Computed properties of C3H5Sb3O8 (Cmc21)

This crystal was derived from C3H5N3O8 (Cmc21) by replacing N by Sb.

rVV10: plane-wave DFT (our DFT code), gave the structure

Computing times, on virtual CPUs of a shared AMD EPYC server
Method | k-points | One run
rVV10 (our DFT code) | 2×2×3 | 75 s on 1 CPU
mTASK (VASP) | 2×2×3 | not given
HSE06+D3(BJ) (VASP) | 1×1×2 | not given
One run is the wall time to compute the 38-atom cell from scratch, at fixed geometry with those k-points, plus any analysis of its bands, orbitals and charges, which differs between methods.

An atom moved by 2.3 Å as the cell relaxed, so its bonds may not be those that it was built with. The cell's proportions changed by 30% as it relaxed. A machine-learned potential finds that this structure, once disturbed, distorts and gains at least 68 meV per atom. The formation energy's elemental references include diamond-cubic C.

Method | Formation energy (eV/atom) | Volume per atom (Å³) | Highest TO phonon at Γ (cm⁻¹)
rVV10 | −0.707 | 11.26 | 3052

It has no band gap in rVV10. Local-orbital LDA in the program CP2K disagrees on the volume per atom, giving 10.27 Å³. r2SCAN+D3(BJ) in the program VASP has no result, as its relaxation didn't settle in 14 steps. The hybrid HISS in our DFT code has no result, as its electronic state failed the program's own checks.

At 0 K, rVV10 finds it unstable, with imaginary vibration at the zone centre (down to 156i cm⁻¹).

data_C3H5Sb3O8
_symmetry_space_group_name_H-M 'Cmc21'
_symmetry_Int_Tables_number 36
_cell_length_a 16.882
_cell_length_b 8.745
_cell_length_c 5.798
_cell_angle_alpha 90
_cell_angle_beta 90
_cell_angle_gamma 90
loop_
_atom_site_label
_atom_site_fract_x
_atom_site_fract_y
_atom_site_fract_z
H1 0 0.3209 0.3531
H2 0.1247 0.1556 0.3979
H3 0.0741 0.0177 0.2227
C1 0 0.1968 0.3774
C2 0.0772 0.1385 0.2713
Sb1 0 0.6479 0.3307
Sb2 0.1957 0.3677 0.0746
O1 0 0.4993 0.0821
O2 0 0.162 0.6187
O3 0.097 0.2263 0.0638
O4 0.3562 0.0408 0.2879
O5 0.2417 0.2841 0.3755